Crystal record: GaVSn2 (R3m)

GaVSn2 was modelled from InVGe2 (R3m; itself made from SiGe by substitution) by replacing In by Ga, then replacing Ge by Sn.

We optimised the atoms and lattice with plane-wave rev-vdW-DF2 in VASP, keeping the symmetry. We then ran r2SCAN (VASP) on the result.

Computing times, on virtual CPUs of a shared server
Method | k-points | One run
rev-vdW-DF2 (VASP) | 15×15×15 | 2.6 min on 4 CPUs
r2SCAN (VASP) | 15×15×15 | 10 min on 2 CPUs
One run is the wall time to compute the 4-atom cell from scratch, at fixed geometry with those k-points, plus any analysis of its bands, orbitals and charges, which differs between methods.

A machine-learned potential finds that this structure, once disturbed, distorts and gains at least 163 meV per atom. The density of states is a broadened average over interpolated bands, and can be 20% or more from the value at the Fermi level itself. The Fermi velocity is from interpolated bands, which at times puts it 10 to 20% too low.

The crystal is trigonal (R3m). Its primitive cell in POSCAR format:
GaVSn2
1.0
1.5381 2.6641 0
-1.5381 2.6641 0
0 -1.7761 10.2698
V Sn Ga
1 2 1
Direct
0.4308 0.4308 0.2923
0.6145 0.6145 0.8434
0.1717 0.1717 0.515
0.0331 0.0331 0.0992

Formation energy (eV/atom): rev-vdW-DF2 gives 0.240
Volume per atom (Å³): rev-vdW-DF2 gives 21.04
Density of states at E_F (states/eV per atom): rev-vdW-DF2 gives 0.88, r2SCAN gives 0.80
Mean Fermi velocity (10⁵ m/s): rev-vdW-DF2 gives 3.6, r2SCAN gives 3.8

It has no band gap in rev-vdW-DF2.

In rev-vdW-DF2 it is unstable against its elements.